Relaxed structures from a DFT study of Ga on Si's site in Si2CN4 (Aea2)

They can include metastable forms and reference structures, such as a clean host or a free molecule. Learned potentials proposed many of the starting structures, and made any amorphous part.

A periodic cell (C12GaN48Si23, charge -1), relaxed in r2SCAN:
84
Lattice="10.9346 0 0 5.4673 -6.963 -7.2743 5.4673 6.963 -7.2743" pbc="T T T"
C 16.378 0.034 -14.339
C 10.828 -0.101 -14.189
N 13.82 -1.156 -11.91
N 19.331 -1.192 -11.922
C 19.135 -0.004 -11.906
C 13.67 0.038 -11.824
N 18.924 1.179 -11.822
N 13.52 1.226 -11.667
Si 7.684 -4.174 -9.744
Si 13.157 -4.118 -9.708
Si 15.904 -2.867 -9.718
Si 10.401 -2.808 -9.713
Si 11.473 2.846 -9.721
Si 16.942 2.775 -9.717
Si 8.712 4.123 -9.685
Si 14.236 4.165 -9.691
N 10.728 -1.164 -9.482
C 10.918 0.026 -9.491
C 16.433 -0.048 -9.474
N 16.56 1.152 -9.468
N 16.304 -1.244 -9.418
N 11.1 1.218 -9.44
N 17.083 -3.907 -9.091
N 11.643 -3.746 -8.96
N 8.896 -3.2 -8.964
N 14.38 -3.178 -8.953
N 7.523 3.111 -8.954
N 12.987 3.214 -8.968
N 15.737 3.74 -8.958
N 10.249 3.801 -8.961
Ga 5.923 -4.229 -7.25
Si 11.479 -4.11 -7.283
Si 8.733 -2.871 -7.272
Si 14.183 -2.764 -7.28
Si 7.7 2.766 -7.277
Si 13.149 2.848 -7.296
Si 15.93 4.097 -7.285
Si 10.4 4.169 -7.292
N 13.562 -1.182 -7.169
C 13.553 0.022 -7.116
N 11.053 -5.732 -7.037
N 8.289 -1.242 -7.036
C 8.228 -0.04 -7.047
N 8.173 1.168 -6.998
N 13.521 1.226 -7.015
N 5.526 5.654 -6.999
N 10.762 5.8 -7.034
N 5.209 -5.882 -6.754
N 14.389 3.791 -6.557
N 7.628 -3.889 -6.496
N 12.997 -3.797 -6.534
N 10.289 -3.114 -6.536
N 15.667 -2.947 -6.494
N 6.169 3.061 -6.538
N 11.636 3.221 -6.55
N 8.886 3.796 -6.544
Si 13.142 -4.153 -4.859
Si 10.422 -2.787 -4.85
Si 11.479 2.852 -4.875
Si 14.232 4.142 -4.885
Si 8.74 4.183 -4.872
Si 7.689 -4.127 -4.832
Si 4.904 -2.762 -4.83
Si 6.028 2.808 -4.846
N 10.834 -1.172 -4.553
C 10.95 0.028 -4.63
N 11.063 1.227 -4.65
C 5.456 0.017 -4.468
N 5.699 1.196 -4.499
N 5.212 -1.157 -4.353
N 13.016 3.17 -4.154
N 11.623 -3.79 -4.112
N 6.154 -3.739 -4.116
N 3.404 -3.195 -4.079
N 8.904 -3.122 -4.096
N 7.536 3.209 -4.109
N 4.804 3.788 -4.119
N 10.26 3.832 -4.143
N 2.692 1.169 -2.265
C 2.745 -0.033 -2.218
C 8.241 0.019 -2.173
N 8.02 1.202 -2.205
N 2.801 -1.236 -2.116
N 8.457 -1.166 -2.085

A periodic cell (C12GaN48Si23, charge +1), relaxed in r2SCAN:
84
Lattice="10.9346 0 0 5.4673 -6.963 -7.2743 5.4673 6.963 -7.2743" pbc="T T T"
C 16.419 0.014 -14.296
N 19.206 1.25 -11.993
C 19.153 0.05 -11.888
N 13.999 -1.179 -11.844
C 13.676 -0.016 -11.782
N 19.115 -1.15 -11.736
N 13.35 1.143 -11.662
N 10.224 -3.03 -11.328
N 17.083 3.013 -11.343
Si 7.8 -4.353 -9.739
Si 13.074 -4.147 -9.681
Si 15.855 -3.03 -9.693
Si 16.93 2.603 -9.67
Si 11.469 2.848 -9.668
Si 14.236 4.144 -9.696
Si 10.337 -2.753 -9.629
Si 8.681 4.044 -9.595
N 16.596 0.914 -9.453
C 16.565 -0.296 -9.409
C 10.873 0.04 -9.365
N 11.174 1.206 -9.406
N 16.55 -1.52 -9.313
N 10.565 -1.125 -9.265
N 17.023 -4.358 -9.046
N 11.589 -3.718 -8.917
N 14.362 -3.26 -8.901
N 8.822 -3.248 -8.899
N 7.507 2.982 -8.903
N 12.977 3.265 -8.927
N 15.736 3.665 -8.946
N 10.23 3.757 -8.898
N 16.403 -5.469 -8.202
N 16.345 6.073 -7.602
Si 15.912 4.275 -7.355
Si 14.123 -2.681 -7.269
N 13.655 -1.053 -7.277
Si 13.209 2.941 -7.256
Si 11.467 -4.117 -7.244
Si 8.724 -2.861 -7.21
Si 7.643 2.776 -7.197
Si 10.41 4.149 -7.237
Ga 5.937 -3.959 -7.056
C 13.683 0.147 -7.133
N 11.173 -5.762 -6.986
N 8.253 -1.244 -6.956
N 13.714 1.347 -6.962
N 10.734 5.79 -7.005
C 8.06 -0.051 -6.911
N 7.836 1.136 -6.805
N 12.955 -3.676 -6.487
N 10.255 -3.166 -6.487
N 11.675 3.215 -6.502
N 6.173 3.407 -6.485
N 8.906 3.725 -6.493
N 14.395 4.023 -6.529
N 7.631 -3.919 -6.433
N 15.587 -2.882 -6.392
Si 11.507 2.746 -4.861
Si 7.659 -4.175 -4.755
Si 13.162 -4.124 -4.838
Si 10.438 -2.891 -4.798
Si 5.952 2.959 -4.827
Si 8.752 4.126 -4.828
Si 14.17 4.246 -4.81
Si 4.873 -2.651 -4.704
N 11.206 1.098 -4.652
N 5.504 1.336 -4.67
C 11.038 -0.096 -4.598
N 10.888 -1.289 -4.473
C 5.367 0.149 -4.514
N 5.213 -1.037 -4.305
N 6.125 -3.701 -4.072
N 8.913 -3.223 -4.067
N 13.013 3.143 -4.085
N 7.477 3.244 -4.069
N 10.241 3.642 -4.084
N 3.361 -3.119 -4.01
N 2.875 1.04 -2.322
N 8.529 -1.162 -2.19
C 8.182 -0.006 -2.231
N 7.853 1.155 -2.222
C 2.821 -0.155 -2.14
N 2.753 -1.334 -1.899
C 11.002 0.223 -0.758

A periodic cell (C12GaN48Si23, atomic moments summing to 0.7 μB), relaxed in r2SCAN:
84
Lattice="10.9346 0 0 5.4673 -6.963 -7.2743 5.4673 6.963 -7.2743" pbc="T T T"
C 10.824 -0.118 -14.298
C 16.385 0.026 -14.344
N 13.772 -1.178 -11.913
N 19.327 -1.179 -11.889
C 19.14 0.012 -11.895
C 13.659 0.019 -11.819
N 18.94 1.198 -11.83
N 13.54 1.211 -11.655
Si 7.674 -4.152 -9.748
Si 13.136 -4.141 -9.703
Si 10.399 -2.799 -9.708
Si 15.865 -2.824 -9.725
Si 11.491 2.836 -9.709
Si 16.965 2.805 -9.716
Si 8.743 4.13 -9.682
Si 14.244 4.167 -9.689
C 10.924 0.022 -9.451
C 16.41 -0.014 -9.455
N 16.676 1.16 -9.452
N 10.655 -1.153 -9.434
N 16.138 -1.186 -9.388
N 11.186 1.198 -9.403
N 17.104 -3.773 -9.072
N 8.907 -3.241 -8.953
N 12.991 3.241 -8.954
N 11.639 -3.726 -8.948
N 14.375 -3.218 -8.946
N 7.524 3.167 -8.941
N 15.734 3.715 -8.942
N 10.256 3.768 -8.946
Ga 5.918 -4.22 -7.25
Si 11.476 -4.115 -7.272
Si 8.725 -2.887 -7.26
Si 14.179 -2.764 -7.273
Si 7.705 2.758 -7.272
Si 13.158 2.855 -7.284
Si 15.939 4.078 -7.268
Si 10.407 4.158 -7.278
N 13.584 -1.176 -7.191
N 11.07 -5.74 -7.051
C 8.216 -0.06 -7.08
C 13.574 0.028 -7.129
N 8.174 1.148 -7.064
N 16.075 -5.899 -6.995
N 8.26 -1.265 -7.047
N 13.546 1.232 -7.024
N 5.568 5.64 -7.01
N 10.759 5.793 -7.037
N 7.621 -3.916 -6.489
N 12.992 -3.782 -6.525
N 10.279 -3.127 -6.529
N 15.658 -2.968 -6.478
N 6.173 3.042 -6.522
N 11.644 3.214 -6.536
N 8.892 3.775 -6.537
N 14.396 3.804 -6.545
Si 13.143 -4.136 -4.853
Si 11.478 2.858 -4.864
Si 8.729 4.17 -4.873
Si 14.237 4.161 -4.875
Si 7.696 -4.147 -4.819
Si 4.92 -2.771 -4.818
Si 10.417 -2.778 -4.85
Si 6.021 2.799 -4.828
N 10.817 -1.158 -4.576
C 10.939 0.042 -4.617
N 11.057 1.242 -4.595
C 5.458 0.013 -4.454
N 5.274 -1.173 -4.368
N 5.635 1.206 -4.45
N 13.022 3.176 -4.151
N 6.154 -3.774 -4.11
N 11.625 -3.769 -4.105
N 3.407 -3.176 -4.075
N 8.902 -3.125 -4.092
N 7.542 3.179 -4.104
N 4.813 3.812 -4.114
N 10.259 3.854 -4.139
C 2.713 -0.022 -2.179
N 2.502 1.164 -2.2
N 7.95 1.179 -2.165
N 2.925 -1.205 -2.093
N 8.543 -1.155 -2.073
C 8.25 0.014 -2.149

A periodic cell (C12GaN48Si23, charge -3), relaxed in r2SCAN:
84
Lattice="10.9346 0 0 5.4673 -6.963 -7.2743 5.4673 6.963 -7.2743" pbc="T T T"
C 16.354 0.053 -14.36
C 10.883 -0.128 -14.239
N 13.832 -1.167 -11.918
C 13.656 0.022 -11.823
N 18.792 1.137 -11.754
N 13.464 1.205 -11.674
N 19.089 -1.152 -11.626
C 18.477 -0.038 -11.275
C 17.24 -0.106 -10.177
Si 7.672 -4.181 -9.755
Si 16.047 -2.726 -9.771
N 16.831 -1.301 -9.842
Si 16.954 2.64 -9.777
Si 13.21 -4.047 -9.683
Si 10.387 -2.768 -9.697
N 16.722 1.013 -9.702
Si 11.469 2.883 -9.697
Si 8.677 4.093 -9.692
Si 14.267 4.163 -9.687
N 10.69 -1.126 -9.371
C 10.913 0.058 -9.431
N 11.148 1.242 -9.411
N 17.069 -3.943 -9.093
N 11.667 -3.695 -8.956
N 8.901 -3.231 -8.951
N 14.434 -3.045 -8.976
N 7.497 3.116 -8.927
N 12.965 3.303 -8.945
N 15.72 3.62 -8.945
N 10.222 3.812 -8.949
Ga 5.906 -4.239 -7.268
Si 11.511 -4.086 -7.282
Si 8.723 -2.89 -7.272
Si 14.203 -2.721 -7.277
Si 7.651 2.755 -7.267
Si 13.163 2.938 -7.267
Si 15.905 4.084 -7.289
Si 10.365 4.18 -7.28
N 11.086 -5.722 -7.097
N 13.627 -1.116 -7.066
C 13.604 0.093 -7.086
N 5.594 5.636 -7.134
N 8.288 -1.257 -7.022
C 8.195 -0.057 -7.036
N 8.122 1.15 -6.971
N 13.552 1.3 -7.046
N 10.662 5.83 -7.042
N 5.275 -5.918 -6.75
N 7.615 -3.899 -6.487
N 13.02 -3.777 -6.528
N 10.28 -3.13 -6.542
N 15.68 -2.947 -6.481
N 6.129 3.057 -6.498
N 11.63 3.266 -6.548
N 8.855 3.776 -6.543
N 14.36 3.919 -6.511
Si 10.4 -2.781 -4.856
Si 11.49 2.862 -4.876
Si 8.734 4.156 -4.869
Si 13.115 -4.246 -4.825
Si 7.671 -4.135 -4.823
Si 4.884 -2.769 -4.815
Si 5.972 2.856 -4.8
Si 14.134 4.34 -4.795
C 10.883 0.047 -4.696
N 11.094 1.227 -4.733
N 10.651 -1.131 -4.613
N 5.192 -1.135 -4.381
C 5.399 0.052 -4.439
N 5.601 1.244 -4.409
N 13.037 3.095 -4.174
N 10.226 3.765 -4.154
N 6.151 -3.719 -4.094
N 11.625 -3.668 -4.112
N 3.404 -3.235 -4.075
N 8.888 -3.145 -4.091
N 7.512 3.22 -4.092
N 4.781 3.894 -4.106
N 2.786 -1.25 -2.172
C 2.732 -0.044 -2.22
C 8.327 0.068 -2.177
N 2.685 1.16 -2.21
N 8.097 1.256 -2.169
N 8.558 -1.121 -2.144

A periodic cell (C12GaN48Si23, charge -2, atomic moments summing to 0.7 μB), relaxed in r2SCAN:
84
Lattice="10.9346 0 0 5.4673 -6.963 -7.2743 5.4673 6.963 -7.2743" pbc="T T T"
C 16.362 0.047 -14.36
C 10.871 -0.111 -14.248
N 13.853 -1.16 -11.916
C 13.665 0.028 -11.821
N 18.782 1.092 -11.745
N 13.47 1.21 -11.665
N 18.962 -1.195 -11.61
C 18.404 -0.049 -11.251
C 17.226 -0.105 -10.184
Si 16.019 -2.754 -9.768
N 16.79 -1.284 -9.819
Si 16.954 2.675 -9.768
Si 7.681 -4.192 -9.741
Si 13.213 -4.048 -9.692
Si 10.398 -2.76 -9.688
N 16.754 1.021 -9.72
Si 11.474 2.891 -9.702
Si 8.683 4.086 -9.693
Si 14.265 4.175 -9.693
N 10.68 -1.116 -9.38
C 10.916 0.067 -9.434
N 11.152 1.25 -9.415
N 17.08 -3.92 -9.09
N 11.676 -3.692 -8.957
N 8.908 -3.23 -8.955
N 14.432 -3.038 -8.974
N 10.224 3.812 -8.951
N 7.499 3.106 -8.93
N 12.97 3.309 -8.948
N 15.72 3.622 -8.943
Ga 5.913 -4.229 -7.26
Si 11.513 -4.095 -7.286
Si 8.731 -2.89 -7.271
Si 14.208 -2.713 -7.271
Si 7.656 2.753 -7.262
Si 13.16 2.936 -7.276
Si 15.914 4.098 -7.29
Si 10.367 4.178 -7.282
N 11.1 -5.729 -7.089
N 13.62 -1.112 -7.066
C 13.609 0.097 -7.083
N 5.584 5.653 -7.137
N 8.291 -1.26 -7.029
C 8.194 -0.059 -7.033
N 8.11 1.147 -6.967
N 13.574 1.306 -7.045
N 10.671 5.825 -7.038
N 5.252 -5.901 -6.758
N 7.624 -3.901 -6.489
N 13.032 -3.795 -6.533
N 10.292 -3.13 -6.543
N 15.685 -2.935 -6.48
N 6.13 3.065 -6.502
N 11.631 3.259 -6.547
N 8.858 3.776 -6.543
N 14.358 3.932 -6.515
Si 10.411 -2.785 -4.86
Si 11.485 2.849 -4.88
Si 8.735 4.163 -4.872
Si 13.124 -4.248 -4.839
Si 7.679 -4.132 -4.824
Si 4.89 -2.76 -4.814
Si 5.971 2.859 -4.804
Si 14.142 4.284 -4.811
C 10.921 0.032 -4.681
N 11.124 1.215 -4.719
N 10.703 -1.147 -4.593
N 5.153 -1.121 -4.375
C 5.369 0.065 -4.435
N 5.573 1.257 -4.409
N 13.033 3.11 -4.162
N 10.232 3.764 -4.153
N 6.161 -3.705 -4.098
N 11.632 -3.703 -4.121
N 3.411 -3.27 -4.074
N 8.9 -3.142 -4.094
N 7.509 3.227 -4.097
N 4.779 3.918 -4.109
N 2.767 -1.262 -2.19
C 2.719 -0.057 -2.232
C 8.339 0.075 -2.179
N 2.675 1.148 -2.222
N 8.109 1.263 -2.17
N 8.573 -1.113 -2.144

A periodic cell (C24GaN96Si47, charge -1), relaxed in r2SCAN:
168
Lattice="0 -13.9259 0 0 0 -14.5487 10.9346 -6.963 -7.2743" pbc="T T T"
C 10.82 -7.074 -21.46
N 10.678 -19.817 -21.315
N 10.182 -16.893 -21.033
Si 7.659 -18.07 -19.389
Si 10.368 -16.7 -19.374
Si 8.755 -9.773 -19.409
N 8.388 -8.148 -19.156
C 8.191 -6.958 -19.156
N 7.977 -5.776 -19.085
C 10.908 -13.917 -19.008
N 10.703 -15.099 -18.912
N 7.533 -10.74 -18.653
N 10.265 -10.134 -18.654
N 8.863 -17.113 -18.617
Si 8.714 -16.75 -16.954
Si 7.685 -11.105 -16.978
Si 4.932 -9.799 -16.969
Si 10.415 -9.769 -16.98
Si 5.987 -4.156 -16.967
N 8.32 -15.129 -16.665
C 8.192 -13.931 -16.721
N 8.061 -12.732 -16.714
N 5.304 -8.17 -16.705
N 10.78 -8.143 -16.707
C 5.457 -6.975 -16.732
N 5.61 -5.78 -16.7
N 7.499 -17.725 -16.211
N 10.237 -17.099 -16.217
N 6.17 -10.755 -16.227
N 3.424 -10.175 -16.229
N 8.902 -10.135 -16.225
N 4.771 -3.188 -16.217
Si 7.656 -18.073 -14.539
Si 4.92 -16.75 -14.544
Si 10.396 -16.744 -14.546
Ga 0.446 -11.198 -14.522
Si 6.019 -11.11 -14.548
Si 3.269 -9.853 -14.537
Si 8.745 -9.782 -14.548
Si 2.215 -4.209 -14.54
N 5.292 -15.123 -14.28
N 10.764 -15.114 -14.28
C 5.466 -13.93 -14.311
C 10.929 -13.921 -14.314
N 5.644 -12.738 -14.281
N 2.883 -8.215 -14.286
N 8.362 -8.159 -14.276
C 2.765 -7.018 -14.312
C 8.198 -6.965 -14.299
N 2.658 -5.815 -14.277
N 8.033 -5.771 -14.261
N 0.039 -1.319 -14.256
N 6.144 -17.712 -13.791
N 8.875 -17.098 -13.804
N 2.15 -10.853 -13.766
N 7.539 -10.762 -13.8
N 4.824 -10.123 -13.807
N 10.259 -10.134 -13.796
N 0.684 -3.912 -13.801
N 3.408 -3.194 -13.797
Si 8.726 -16.743 -12.126
Si 2.205 -11.114 -12.108
Si 7.683 -11.101 -12.118
Si 4.942 -9.78 -12.128
Si 10.419 -9.784 -12.117
Si 0.541 -4.168 -12.11
Si 5.991 -4.139 -12.114
Si 3.259 -2.809 -12.127
N 2.889 -15.114 -11.866
N 8.345 -15.117 -11.863
C 8.2 -13.921 -11.882
N 10.806 -8.165 -11.851
C 5.465 -6.958 -11.877
C 2.715 -13.921 -11.817
N 8.054 -12.725 -11.842
N 5.316 -8.153 -11.848
N 5.613 -5.762 -11.843
N 2.543 -12.734 -11.698
N 0.177 -5.766 -11.744
N 7.507 -17.707 -11.371
N 10.241 -17.096 -11.403
N 0.679 -10.716 -11.38
N 6.167 -10.741 -11.376
N 3.437 -10.14 -11.364
N 8.899 -10.13 -11.372
N 2.054 -3.782 -11.369
N 4.776 -3.166 -11.372
Si 7.667 -18.07 -9.693
Si 10.413 -16.803 -9.708
Si 4.935 -16.731 -9.698
Si 0.527 -11.086 -9.711
Si 6.011 -11.094 -9.7
Si 3.274 -9.773 -9.7
Si 8.76 -9.786 -9.688
Si 2.21 -4.135 -9.696
C 0.001 -13.909 -9.466
C 5.469 -13.911 -9.463
C 2.749 -6.951 -9.451
C 8.214 -6.969 -9.457
N 7.995 -5.785 -9.46
N 10.786 -15.171 -9.429
N 5.289 -15.101 -9.445
N 0.154 -12.715 -9.432
N 5.647 -12.719 -9.42
N 8.428 -8.155 -9.399
N 2.911 -8.145 -9.424
N 2.59 -5.756 -9.413
N 2.044 -10.728 -8.953
N 4.791 -10.131 -8.951
N 6.151 -17.696 -8.944
N 8.891 -17.127 -8.944
N 7.521 -10.734 -8.95
N 10.258 -10.198 -8.947
N 0.695 -3.773 -8.949
N 3.422 -3.165 -8.944
Si 8.701 -16.704 -7.272
Si 2.202 -11.092 -7.281
Si 7.685 -11.095 -7.274
Si 4.947 -9.771 -7.278
Si 10.448 -9.835 -7.27
Si 0.537 -4.139 -7.276
Si 5.993 -4.129 -7.266
Si 3.264 -2.806 -7.269
N 8.104 -15.115 -7.157
C 8.094 -13.914 -7.098
N 2.877 -15.111 -7.003
C 2.728 -13.915 -7.044
N 2.578 -12.719 -7.025
N 8.063 -12.711 -6.989
N 5.314 -8.145 -7.01
C 5.455 -6.949 -7.043
N 0.16 -5.764 -7.015
N 5.59 -5.752 -7.018
N 7.504 -17.716 -6.515
N 0.688 -10.741 -6.531
N 6.169 -10.73 -6.526
N 3.432 -10.131 -6.538
N 8.909 -10.139 -6.531
N 2.051 -3.784 -6.525
N 4.776 -3.157 -6.516
Si 0.537 -11.102 -4.852
Si 6.017 -11.098 -4.853
Si 3.279 -9.79 -4.859
Si 2.208 -4.151 -4.851
Si 4.929 -16.736 -4.835
N 5.297 -15.111 -4.557
C 0.016 -13.93 -4.622
C 5.47 -13.918 -4.609
N 0.161 -12.735 -4.615
N 5.641 -12.725 -4.604
N 2.904 -8.163 -4.589
C 2.747 -6.969 -4.622
N 2.593 -5.774 -4.598
N 6.139 -17.709 -4.091
N 2.073 -10.771 -4.138
N 4.794 -10.138 -4.104
N 0.691 -3.81 -4.101
N 3.413 -3.179 -4.093
Si 2.202 -11.14 -2.452
Si 0.537 -4.195 -2.426
Si 3.248 -2.843 -2.409
C 2.749 -13.958 -2.202
N 2.655 -12.76 -2.223
C 0.009 -7.016 -2.198
N 0.164 -5.818 -2.187
N 2.851 -15.159 -2.124
N 0.67 -10.857 -1.809
N 2.053 -3.847 -1.672

A periodic cell (C24GaN96Si47, charge -3), relaxed in r2SCAN:
168
Lattice="0 -13.9259 0 0 0 -14.5487 10.9346 -6.963 -7.2743" pbc="T T T"
C 10.849 -7.151 -21.476
N 10.731 -19.902 -21.255
N 10.21 -16.941 -21.03
Si 7.67 -18.042 -19.421
Si 10.382 -16.72 -19.379
Si 8.74 -9.774 -19.409
C 8.196 -6.946 -19.187
N 7.995 -5.76 -19.161
N 8.386 -8.139 -19.145
C 10.924 -13.926 -18.992
N 10.72 -15.11 -18.94
N 7.495 -10.721 -18.654
N 8.873 -17.114 -18.618
N 10.248 -10.144 -18.644
Si 8.707 -16.756 -16.957
Si 7.647 -11.101 -16.985
Si 4.88 -9.784 -16.962
Si 10.396 -9.781 -16.967
Si 5.984 -4.161 -16.99
N 8.301 -15.131 -16.685
C 8.162 -13.934 -16.739
N 8.016 -12.737 -16.733
N 10.739 -8.144 -16.707
C 5.433 -6.979 -16.725
C 10.911 -6.95 -16.729
N 5.636 -5.79 -16.747
N 5.261 -8.167 -16.621
N 7.493 -17.733 -16.219
N 10.229 -17.097 -16.219
N 6.142 -10.746 -16.226
N 3.397 -10.219 -16.216
N 8.882 -10.16 -16.222
N 4.766 -3.214 -16.222
Si 4.904 -16.773 -14.552
Si 5.991 -11.115 -14.55
Si 7.643 -18.088 -14.546
Si 10.387 -16.755 -14.541
Ga 0.437 -11.27 -14.549
Si 3.23 -9.882 -14.54
Si 8.728 -9.813 -14.54
Si 2.206 -4.249 -14.546
N 0.053 -1.392 -14.35
N 5.265 -15.136 -14.293
N 10.717 -15.12 -14.281
C 5.438 -13.943 -14.325
C 10.907 -13.931 -14.325
N 5.615 -12.749 -14.297
N 2.832 -8.25 -14.263
N 8.327 -8.186 -14.294
C 2.743 -7.05 -14.295
C 8.163 -6.992 -14.317
N 7.992 -5.798 -14.284
N 2.686 -5.842 -14.237
N 6.137 -17.717 -13.786
N 8.864 -17.127 -13.819
N 2.135 -10.9 -13.754
N 7.511 -10.783 -13.793
N 10.243 -10.153 -13.801
N 4.795 -10.135 -13.801
N 0.679 -3.96 -13.778
N 3.4 -3.221 -13.792
Si 8.742 -16.757 -12.137
Si 2.196 -11.13 -12.097
Si 7.654 -11.113 -12.102
Si 4.915 -9.776 -12.129
Si 10.399 -9.79 -12.114
Si 0.537 -4.178 -12.09
Si 6 -4.131 -12.102
Si 3.26 -2.818 -12.13
C 10.864 -6.964 -11.951
N 2.902 -15.114 -11.895
N 8.338 -15.122 -11.936
C 8.173 -13.931 -11.889
N 10.682 -8.152 -11.897
N 5.28 -8.142 -11.862
C 5.448 -6.949 -11.876
C 2.719 -13.924 -11.808
N 7.978 -12.741 -11.805
N 5.616 -5.756 -11.828
N 0.189 -5.773 -11.673
N 2.542 -12.742 -11.648
N 7.513 -17.7 -11.37
N 10.228 -17.139 -11.431
N 0.676 -10.733 -11.361
N 6.137 -10.723 -11.363
N 3.417 -10.137 -11.355
N 8.868 -10.142 -11.373
N 2.048 -3.765 -11.352
N 4.776 -3.161 -11.364
Si 10.58 -16.69 -9.769
Si 7.747 -18.019 -9.686
Si 4.951 -16.714 -9.69
Si 0.524 -11.089 -9.69
Si 5.981 -11.048 -9.679
Si 3.25 -9.763 -9.69
Si 8.787 -9.802 -9.684
Si 2.216 -4.111 -9.677
N 5.285 -15.07 -9.462
C 5.456 -13.876 -9.46
C 2.728 -6.935 -9.457
N 0.141 -12.72 -9.413
N 5.619 -12.682 -9.404
N 2.865 -8.132 -9.447
N 8.55 -8.129 -9.407
C 8.313 -6.941 -9.447
N 8.072 -5.754 -9.441
N 2.594 -5.738 -9.416
N 6.198 -17.652 -8.953
N 8.964 -17.017 -8.984
N 10.245 -10.353 -8.955
N 2.036 -10.726 -8.938
N 7.481 -10.662 -8.935
N 4.756 -10.096 -8.923
N 0.699 -3.753 -8.934
N 3.438 -3.151 -8.929
Si 8.761 -16.665 -7.304
Si 7.639 -11.053 -7.266
Si 10.447 -9.922 -7.305
Si 0.547 -4.148 -7.256
Si 6.017 -4.08 -7.277
Si 2.217 -11.061 -7.248
Si 4.893 -9.711 -7.24
Si 3.25 -2.818 -7.237
N 8.209 -15.073 -7.085
C 8.111 -13.875 -7.085
N 0.134 -5.774 -7.064
N 2.842 -15.109 -6.998
C 2.732 -13.904 -7.036
N 2.623 -12.702 -7.029
N 7.973 -12.679 -7.012
N 5.321 -8.091 -7.036
C 5.46 -6.895 -7.05
N 5.623 -5.702 -7.031
N 7.532 -17.663 -6.541
N 0.678 -10.753 -6.547
N 6.128 -10.679 -6.511
N 8.901 -10.145 -6.525
N 3.381 -10.038 -6.498
N 2.063 -3.834 -6.508
N 4.79 -3.122 -6.521
Si 0.533 -11.121 -4.862
Si 4.903 -16.737 -4.829
Si 5.948 -11.053 -4.84
Si 3.158 -9.637 -4.774
Si 2.18 -4.295 -4.8
N 0.089 -12.739 -4.692
C 5.415 -13.895 -4.602
N 5.6 -12.701 -4.602
N 5.233 -15.088 -4.547
N 2.425 -5.867 -4.441
N 2.674 -8.155 -4.337
N 2.082 -10.887 -4.166
N 6.16 -17.681 -4.107
N 4.745 -10.081 -4.094
N 0.686 -3.727 -4.107
N 3.417 -3.251 -4.098
C 2.079 -7.043 -3.974
C 0.843 -7.111 -2.874
Si 2.185 -11.194 -2.471
N 0.428 -8.302 -2.538
Si 0.557 -4.369 -2.494
N 0.331 -5.994 -2.395
Si 3.223 -2.9 -2.424
N 2.846 -15.205 -2.162
C 2.76 -14.001 -2.208
N 2.694 -12.8 -2.192
N 0.641 -10.967 -1.827
N 2.036 -3.864 -1.653
